Relaxed structures: Zn2GeP2I2

In Zn2GeP2I2, every I atom was replaced by Cl or Br. Each began in the structure of Zn2GeP2I2, and the atoms and the lattice relaxed within its symmetry.

Zn2GeP2Br2 (C2), held on the lattice of Zn2GeP2I2, relaxed in PBE (VASP):
{"group": "C2", "cell": {"a": 7.871, "b": 11.989, "c": 5.634, "beta": 131.64}, "sites": [["Br", "4c", 0.2302, 0.6133, 0.4595], ["Ge", "2a", 0, 0.4795, 0], ["P", "4c", 0.2446, 0.8704, 0.9664], ["Zn", "2a", 0, 0.966, 0], ["Zn", "2b", 0, 0.3372, 0.5]]}
